C7H7FO4 (P-1)

This crystal was built from C7H7ClO4 (P-1) by replacing Cl by F.

Method
The geometry is from HSE06+D3 (VASP, 520 eV cutoff) under symmetry constraints. Values from r2SCAN+D3(BJ) (our DFT code) follow a separate relaxation.

Computing times, on virtual CPUs of a shared AMD EPYC server
Method | k-points | One run
HSE06+D3 (VASP) | 4×2×1 | not given
r2SCAN+D3(BJ) (our DFT code) | 6×3×2 | 1.7 min on 1 CPU
r2SCAN+D4 (VASP) | 6×3×2 | not given
HLE17 (VASP) | 6×3×2 | not given
DD-PBE0 (our DFT code) | 3×2×1 | 65 s on 1 CPU
HSE06+BSE (VASP) | 7×3×2 | not given
One run is the wall time to compute the 38-atom cell from scratch, at fixed geometry with those k-points, plus any analysis of its bands, orbitals and charges, which differs between methods. One run of DD-PBE0 (our DFT code) leaves out the run for its permittivity. Semilocal runs correct the energies, forces and stresses of HSE06+D3 (VASP) for a coarse k-mesh, and a single run's time leaves them out. The time of a method with +BSE in its name includes its semilocal bands and screening, but not the run whose gap it borrows.

The formation energy's elemental references include diamond-cubic C. HSE06+D3 (VASP): In tests on layered crystals, this functional mostly had a layer's own lattice within 1%, but put the layers 2 to 3% too far apart. The HSE06+D3 k-mesh is coarse, which can put its gap about 0.1 eV off.

Structure
Triclinic, P-1 (No. 2), with a = 3.689 Å, b = 7.799 Å, c = 12.985 Å, α = 81.1°, β = 88.9°, γ = 83.0°
H 2i (0.689, 0.152, 0.2492), 2i (0.395, 0.886, 0.0775), 2i (0.817, 0.032, 0.4341), 2i (0.198, 0.187, 0.0952), 2i (0.923, 0.333, 0.0327), 2i (0.557, 0.532, 0.3825), 2i (0.206, 0.407, 0.1643)
C 2i (0.507, 0.735, 0.2489), 2i (0.452, 0.089, 0.7883), 2i (0.659, 0.017, 0.2789), 2i (0.268, 0.051, 0.6183), 2i (0.302, 0.225, 0.5831), 2i (0.415, 0.333, 0.6468), 2i (0.370, 0.628, 0.1782)
O 2i (0.314, 0.471, 0.2183), 2i (0.306, 0.689, 0.0850), 2i (0.524, 0.019, 0.8886), 2i (0.044, 0.297, 0.0998)
F 2i (0.221, 0.290, 0.4820)

Properties
Property | Method and value
Band gap (eV) | HSE06+D3 gives 3.70, r2SCAN+D3(BJ) gives 2.77
Formation energy (eV/atom) | r2SCAN+D3(BJ) gives −0.654
Volume per atom (Å³) | HSE06+D3 gives 9.64, r2SCAN+D3(BJ) gives 9.41

In HSE06+D3 the gap is indirect. The hybrid DD-PBE0 in our DFT code disagrees on the band gap, giving 5.50 eV. Excitons were added by the Bethe-Salpeter equation (HSE06+BSE, in VASP), on r2SCAN bands moved rigidly to the gap of HSE06+D3. In tests, such excitons' binding energies lay 10 to 90% above those of published calculations. The ions are held still. In a polar crystal their screening weakens the real binding, at times severalfold if it is well under 1 eV. HSE06's gap is often 1 to 3 eV too narrow in a wide-gap crystal, and about 1 eV in a thin film, which puts the excitons too low by as much, and an index up to 15% too high. In HSE06+BSE, the lowest direct exciton's binding energy is 1.64 eV and the lowest bright exciton's energy is 2.27 eV. The binding energy counts from the smallest direct gap, and that exciton is bright.

Stability
At 0 K, rVV10 in our DFT code finds no imaginary vibration at the zone centre, though the machine-learned potential SevenNet-0+D3(BJ) finds almost no stiffness against one strain.